Relaxed structures from a DFT study of F on P's site in AlP (F-43m); neutral, F relaxed off the site, like an interstitial beside a vacancy

They can include metastable forms, forms that only their symmetry keeps from distorting, and reference structures, such as a clean host or a free molecule. Many lattices were held, and may come from another functional.

A supercell with the defect (32 Al, 1 F and 31 P atoms), relaxed in r2SCAN:
64
Lattice="0 10.945 0 -10.945 0 0 0 0 10.945" pbc="T T T"
Al -2.705 2.727 0.013
Al -10.875 10.754 0.069
Al -8.5 2.832 0.289
P -1.361 4.141 1.344
P -6.808 9.523 1.337
F -9.578 0.112 1.367
P -4.106 1.373 1.368
P -6.851 4.141 1.391
P -9.578 6.838 1.367
P -4.106 6.824 1.367
P -1.404 9.523 1.398
Al -10.655 2.832 2.444
Al -2.698 0.045 2.738
Al -5.505 2.727 2.72
Al -2.745 5.449 2.74
Al -5.432 8.212 2.748
Al -8.28 10.754 2.664
Al -8.174 5.523 2.77
Al -0.024 8.156 2.758
P -1.212 1.446 3.946
P -6.948 1.32 3.998
P -9.555 4.141 4.095
P -4.116 4.069 4.102
P -1.397 6.811 4.131
P -6.806 6.876 4.14
P -9.609 9.523 4.138
P -4.084 9.615 4.102
Al -5.501 0.018 5.443
Al -0.004 0.044 5.432
Al -8.224 2.727 5.439
Al -2.677 2.71 5.411
Al -0.006 5.449 5.479
Al -5.462 5.453 5.482
Al -8.196 8.212 5.512
Al -2.743 8.225 5.477
P -9.578 1.373 6.84
P -4.106 1.378 6.84
P -6.844 4.069 6.83
P -9.578 6.824 6.84
P -4.106 6.842 6.84
P -1.368 9.616 6.818
P -1.368 4.069 6.85
P -6.844 9.616 6.862
Al -8.206 0.045 8.246
Al -2.709 0.018 8.235
Al -10.931 2.727 8.239
Al -8.204 5.449 8.199
Al -2.748 5.453 8.196
Al -5.467 8.225 8.201
Al -0.014 8.212 8.166
Al -5.533 2.71 8.267
P -6.815 6.811 9.549
P -1.406 6.876 9.54
P -9.548 9.523 9.542
P -9.602 4.141 9.585
P -4.096 4.069 9.578
P -4.128 9.616 9.578
P -1.264 1.32 9.682
P -7 1.446 9.734
Al -5.512 0.045 10.94
Al -5.465 5.449 10.938
Al -0.036 5.523 10.908
Al -8.186 8.156 10.92
Al -2.778 8.212 10.93

A supercell with the defect (108 Al, 1 F and 107 P atoms), relaxed in r2SCAN:
216
Lattice="0 16.4175 0 -16.4175 0 0 0 0 16.4175" pbc="T T T"
Al -10.994 0.033 -0.001
Al -5.466 0.008 0.005
Al -8.218 2.735 0.005
Al -2.695 2.736 0.019
Al -10.955 5.482 0.002
Al -5.462 5.458 0
Al -13.681 8.217 -0.001
Al -8.201 8.196 -0.001
Al -8.22 13.702 -0.001
Al -16.344 16.217 0.074
Al -13.987 2.839 0.305
P -1.354 4.153 1.347
P -12.286 14.982 1.34
F -15.051 0.116 1.369
P -9.596 1.37 1.369
P -4.086 1.37 1.367
P -6.841 4.098 1.368
P -12.328 4.152 1.388
P -9.575 6.841 1.371
P -4.107 6.841 1.364
P -15.05 6.858 1.368
P -12.304 9.577 1.368
P -6.841 9.571 1.368
P -1.378 9.577 1.368
P -15.05 12.29 1.368
P -9.563 12.303 1.363
P -4.119 12.303 1.373
P -1.397 14.981 1.396
P -6.841 15.059 1.368
Al -16.111 2.841 2.429
Al -8.215 0.008 2.731
Al -2.687 0.033 2.736
Al -10.987 2.736 2.716
Al -5.463 2.735 2.73
Al -8.219 5.458 2.736
Al -2.727 5.482 2.733
Al -10.925 8.225 2.741
Al -5.481 8.196 2.737
Al -0.001 8.216 2.736
Al -13.675 10.933 2.742
Al -8.191 10.95 2.74
Al -2.754 10.929 2.74
Al -10.924 13.652 2.745
Al -5.462 13.701 2.737
Al -13.756 16.217 2.662
Al -13.651 5.533 2.765
Al -0.021 13.616 2.757
P -1.186 1.44 3.922
P -12.437 1.326 3.981
P -6.839 1.37 4.098
P -9.601 4.086 4.097
P -4.084 4.097 4.091
P -15.029 4.153 4.09
P -6.843 6.821 4.106
P -12.288 6.884 4.13
P -1.371 6.853 4.106
P -15.05 9.577 4.114
P -9.557 9.586 4.113
P -4.12 9.567 4.111
P -12.306 12.299 4.112
P -6.833 12.332 4.106
P -1.391 12.278 4.127
P -15.078 14.981 4.132
P -9.584 15.054 4.098
P -4.078 15.075 4.094
Al -11.006 0.004 5.411
Al -0.001 0.033 5.423
Al -13.701 2.736 5.43
Al -2.636 2.722 5.372
Al -5.456 0.012 5.465
Al -8.219 2.73 5.463
Al -16.415 5.482 5.463
Al -10.944 5.471 5.474
Al -5.464 5.453 5.469
Al -13.676 8.225 5.492
Al -8.201 8.2 5.476
Al -2.743 8.206 5.479
Al -10.933 10.942 5.485
Al -0.005 10.929 5.49
Al -5.475 10.952 5.475
Al -13.673 13.651 5.493
Al -8.207 13.697 5.475
Al -2.738 13.691 5.473
P -15.049 1.37 6.822
P -9.614 1.358 6.804
P -4.051 1.388 6.787
P -12.32 4.086 6.817
P -6.842 4.09 6.836
P -1.355 4.097 6.82
P -15.046 6.841 6.842
P -9.572 6.832 6.846
P -4.107 6.828 6.843
P -6.839 9.577 6.843
P -9.572 12.325 6.846
P -4.107 12.323 6.842
P -12.32 15.054 6.833
P -6.834 15.067 6.837
P -1.359 15.075 6.813
P -12.305 9.586 6.86
P -1.375 9.567 6.856
P -15.055 12.303 6.855
Al -13.687 0.008 8.202
Al -8.221 0.01 8.196
Al -2.729 0.012 8.192
Al -16.412 2.735 8.199
Al -10.954 2.73 8.198
Al -5.451 2.726 8.187
Al -13.682 5.458 8.198
Al -8.206 5.459 8.211
Al -2.733 5.453 8.199
Al -10.941 8.2 8.216
Al -5.473 8.203 8.208
Al -0.001 8.196 8.216
Al -13.678 10.95 8.226
Al -8.207 10.948 8.211
Al -2.74 10.952 8.211
Al -10.942 13.697 8.21
Al -5.474 13.693 8.21
Al -0.001 13.701 8.197
P -12.319 1.37 9.578
P -6.841 1.373 9.576
P -1.363 1.37 9.575
P -15.05 4.098 9.577
P -9.582 4.09 9.576
P -4.1 4.09 9.578
P -12.312 6.821 9.574
P -6.841 6.833 9.577
P -1.37 6.821 9.579
P -15.049 9.571 9.577
P -9.575 9.577 9.578
P -4.107 9.577 9.575
P -12.311 12.332 9.585
P -6.841 12.321 9.577
P -1.371 12.332 9.568
P -15.05 15.059 9.577
P -9.581 15.067 9.583
P -4.101 15.067 9.57
Al -5.476 5.459 10.942
Al -13.68 8.196 10.937
Al -8.209 8.203 10.945
Al -2.741 8.2 10.937
Al -5.475 10.948 10.942
Al -0.004 10.95 10.927
Al -10.942 10.952 10.942
Al -8.208 13.693 10.943
Al -2.74 13.697 10.943
Al -16.413 0.008 10.951
Al -10.952 0.012 10.961
Al -5.46 0.01 10.957
Al -13.687 2.735 10.954
Al -8.23 2.726 10.966
Al -2.727 2.73 10.955
Al -10.949 5.453 10.954
Al 0 5.458 10.955
Al -13.681 13.702 10.956
P -15.051 1.37 12.331
P -4.068 1.358 12.35
P -12.327 4.097 12.333
P -6.84 4.09 12.318
P -1.362 4.086 12.336
P -15.053 6.841 12.311
P -9.575 6.828 12.311
P -4.11 6.832 12.308
P -12.307 9.566 12.298
P -6.843 9.577 12.31
P -1.377 9.586 12.293
P -15.045 12.303 12.299
P -9.576 12.323 12.311
P -4.111 12.325 12.307
P -12.323 15.075 12.34
P -6.848 15.067 12.316
P -1.362 15.054 12.32
P -9.63 1.388 12.366
Al -13.681 0.033 13.73
Al -8.225 0.012 13.688
Al -2.676 0.004 13.742
Al -16.398 2.736 13.723
Al -5.462 2.73 13.69
Al -13.684 5.482 13.69
Al -8.218 5.453 13.684
Al -2.738 5.471 13.679
Al -10.939 8.205 13.674
Al -5.48 8.2 13.677
Al -0.005 8.225 13.661
Al -13.677 10.929 13.664
Al -2.749 10.942 13.668
Al -8.207 10.952 13.678
Al -10.944 13.691 13.68
Al -5.475 13.697 13.678
Al -0.01 13.652 13.66
Al -11.045 2.722 13.781
P -6.839 6.821 15.047
P -12.312 6.853 15.047
P -1.394 6.884 15.023
P -15.05 9.577 15.04
P -9.562 9.566 15.042
P -4.125 9.586 15.041
P -12.291 12.279 15.027
P -6.85 12.332 15.047
P -1.377 12.299 15.041
P -15.022 14.982 15.021
P -6.843 1.37 15.055
P -9.598 4.097 15.062
P -4.081 4.086 15.056
P -15.07 4.152 15.063
P -9.605 15.075 15.059
P -4.098 15.054 15.056
P -1.245 1.326 15.173
P -12.495 1.439 15.23
Al -0.03 5.533 16.387
Al -2.756 8.225 16.412
Al -10.928 10.929 16.413
Al -5.491 10.95 16.414
Al -0.006 10.933 16.411
Al -13.661 13.616 16.397
Al -2.758 13.651 16.408

A supercell with the defect (32 Al, 1 F and 31 P atoms), relaxed in HSE06 with r2SCAN's correction to the forces for the k-mesh:
64
Lattice="0 10.9393 0 -10.9393 0 0 0 0 10.9393" pbc="T T T"
Al -2.704 2.726 0.014
Al -10.873 10.744 0.065
Al -8.506 2.833 0.299
P -1.36 4.137 1.344
P -6.803 9.516 1.335
F -9.573 0.122 1.367
P -4.104 1.372 1.367
P -6.848 4.138 1.39
P -9.574 6.832 1.367
P -4.104 6.819 1.367
P -1.405 9.516 1.398
Al -10.639 2.832 2.432
Al -2.694 0.047 2.738
Al -5.502 2.726 2.718
Al -2.744 5.445 2.738
Al -5.428 8.208 2.747
Al -8.272 10.744 2.667
Al -8.169 5.519 2.77
Al -0.024 8.149 2.757
P -1.206 1.451 3.939
P -6.944 1.319 3.996
P -9.551 4.137 4.092
P -4.114 4.066 4.1
P -1.396 6.806 4.129
P -6.802 6.873 4.138
P -9.605 9.516 4.137
P -4.08 9.611 4.1
Al -5.497 0.018 5.441
Al -0.005 0.047 5.427
Al -8.22 2.726 5.436
Al -2.674 2.708 5.406
Al -0.006 5.445 5.476
Al -5.459 5.45 5.479
Al -8.191 8.208 5.51
Al -2.741 8.221 5.474
P -9.573 1.372 6.837
P -4.104 1.379 6.836
P -6.84 4.066 6.826
P -1.367 4.066 6.847
P -9.574 6.819 6.836
P -4.104 6.839 6.837
P -1.367 9.612 6.813
P -6.841 9.612 6.86
Al -8.201 0.047 8.244
Al -2.708 0.018 8.23
Al -10.925 2.726 8.235
Al -8.2 5.445 8.194
Al -2.747 5.45 8.192
Al -5.464 8.221 8.197
Al -0.015 8.208 8.161
Al -5.532 2.708 8.265
P -6.811 6.806 9.544
P -1.406 6.873 9.535
P -9.542 9.516 9.536
P -9.597 4.138 9.58
P -4.094 4.066 9.573
P -4.127 9.612 9.573
P -1.264 1.319 9.677
P -7.001 1.451 9.734
Al -5.511 0.047 10.933
Al -5.462 5.445 10.932
Al -0.038 5.52 10.901
Al -8.182 8.149 10.914
Al -2.778 8.208 10.924

A supercell with the defect (32 Al, 1 F and 31 P atoms), relaxed in PBEsol with r2SCAN's correction to the forces for the k-mesh:
64
Lattice="0 10.9427 0 -10.9427 0 0 0 0 10.9427" pbc="T T T"
Al -2.705 2.727 0.014
Al -10.879 10.756 0.063
Al -8.511 2.812 0.302
P -1.355 4.134 1.348
P -6.804 9.521 1.336
F -9.577 0.139 1.368
P -4.105 1.373 1.367
P -6.856 4.133 1.386
P -9.577 6.834 1.367
P -4.105 6.818 1.367
P -1.407 9.521 1.399
Al -10.638 2.813 2.428
Al -2.693 0.05 2.74
Al -5.504 2.727 2.719
Al -2.743 5.443 2.74
Al -5.428 8.211 2.749
Al -8.272 10.756 2.67
Al -8.171 5.52 2.771
Al -0.024 8.153 2.757
P -1.202 1.46 3.935
P -6.945 1.321 3.999
P -9.557 4.133 4.088
P -4.116 4.066 4.102
P -1.398 6.808 4.131
P -6.803 6.876 4.141
P -9.609 9.521 4.14
P -4.08 9.617 4.101
Al -5.499 0.02 5.442
Al -0.007 0.05 5.427
Al -8.223 2.727 5.438
Al -2.673 2.706 5.406
Al -0.007 5.443 5.476
Al -5.461 5.452 5.482
Al -8.193 8.211 5.514
Al -2.743 8.225 5.476
P -9.576 1.372 6.838
P -4.105 1.381 6.838
P -6.841 4.066 6.829
P -1.369 4.066 6.849
P -9.577 6.818 6.839
P -4.105 6.842 6.839
P -1.368 9.618 6.814
P -6.842 9.617 6.863
Al -8.202 0.049 8.247
Al -2.709 0.02 8.233
Al -10.928 2.727 8.238
Al -8.202 5.443 8.199
Al -2.748 5.452 8.194
Al -5.466 8.224 8.2
Al -0.016 8.212 8.161
Al -5.535 2.705 8.268
P -6.813 6.809 9.547
P -1.407 6.876 9.537
P -9.545 9.521 9.537
P -9.596 4.133 9.589
P -4.095 4.066 9.575
P -4.129 9.617 9.576
P -1.266 1.321 9.678
P -7.007 1.456 9.741
Al -5.514 0.049 10.936
Al -5.466 5.443 10.935
Al -0.037 5.521 10.904
Al -8.185 8.153 10.919
Al -2.781 8.211 10.927
